Relaxed structures: NiCuIn3

One point defect at a time was put into NiCuIn3: Cu-on-Ni antisite; In vacancy (next to 3 Cu, 6 In and 2 Ni). The perfect cell has 30 atoms. Its lattice was held, and the atoms relaxed.

A neutral Cu-on-Ni antisite in NiCuIn3 (P3m1), 30-atom cell, relaxed in r2SCAN:
{"group": "P31m", "cell": {"a": 7.731, "c": 10.572}, "sites": [["Cu", "1a", 0, 0, 0.5683], ["Cu", "3c", 0, 0.6678, 0.9269], ["Cu", "3c", 0, 0.6729, 0.4268], ["In", "1a", 0, 0, 0.3156], ["In", "1a", 0, 0, 0.8204], ["In", "2b", "1/3", "2/3", 0.3195], ["In", "2b", "1/3", "2/3", 0.8209], ["In", "3c", 0, 0.3336, 0.0114], ["In", "3c", 0, 0.3384, 0.5065], ["In", "3c", 0, 0.6619, 0.6771], ["In", "3c", 0, 0.6658, 0.176], ["Ni", "1a", 0, 0, 0.0664], ["Ni", "2b", "1/3", "2/3", 0.0685], ["Ni", "2b", "1/3", "2/3", 0.5687]]}

A neutral Cu-on-Ni antisite in NiCuIn3 (P3m1), 30-atom cell, relaxed in PBEsol:
{"group": "P31m", "cell": {"a": 7.686, "c": 10.519}, "sites": [["Cu", "1a", 0, 0, 0.568], ["Cu", "3c", 0, 0.3274, 0.4274], ["Cu", "3c", 0, 0.3323, 0.9274], ["In", "1a", 0, 0, 0.3155], ["In", "1a", 0, 0, 0.8201], ["In", "2b", "1/3", "2/3", 0.3192], ["In", "2b", "1/3", "2/3", 0.8206], ["In", "3c", 0, 0.3342, 0.1765], ["In", "3c", 0, 0.3381, 0.6775], ["In", "3c", 0, 0.6618, 0.5062], ["In", "3c", 0, 0.6664, 0.0109], ["Ni", "1a", 0, 0, 0.0661], ["Ni", "2b", "1/3", "2/3", 0.0682], ["Ni", "2b", "1/3", "2/3", 0.5683]]}

A neutral In vacancy (next to 3 Cu, 6 In and 2 Ni) in NiCuIn3 (P3m1), 30-atom cell, relaxed in r2SCAN:
{"group": "P31m", "cell": {"a": 7.731, "c": 10.572}, "sites": [["Cu", "3c", 0, 0.6503, 0.9308], ["Cu", "3c", 0, 0.6682, 0.4335], ["In", "1a", 0, 0, 0.3162], ["In", "2b", "1/3", "2/3", 0.3176], ["In", "2b", "1/3", "2/3", 0.8103], ["In", "3c", 0, 0.3176, 0.9966], ["In", "3c", 0, 0.3415, 0.5173], ["In", "3c", 0, 0.6636, 0.1752], ["In", "3c", 0, 0.7155, 0.6909], ["Ni", "1a", 0, 0, 0.0743], ["Ni", "1a", 0, 0, 0.5535], ["Ni", "2b", "1/3", "2/3", 0.0615], ["Ni", "2b", "1/3", "2/3", 0.5626]]}

A neutral In vacancy (next to 3 Cu, 6 In and 2 Ni) in NiCuIn3 (P3m1), 30-atom cell, relaxed in PBEsol:
{"group": "P31m", "cell": {"a": 7.686, "c": 10.519}, "sites": [["Cu", "3c", 0, 0.331, 0.4346], ["Cu", "3c", 0, 0.3501, 0.9317], ["In", "1a", 0, 0, 0.3153], ["In", "2b", "1/3", "2/3", 0.3171], ["In", "2b", "1/3", "2/3", 0.8093], ["In", "3c", 0, 0.2812, 0.6927], ["In", "3c", 0, 0.3364, 0.176], ["In", "3c", 0, 0.6581, 0.5169], ["In", "3c", 0, 0.6825, 0.9953], ["Ni", "1a", 0, 0, 0.073], ["Ni", "1a", 0, 0, 0.5526], ["Ni", "2b", "1/3", "2/3", 0.0607], ["Ni", "2b", "1/3", "2/3", 0.5621]]}
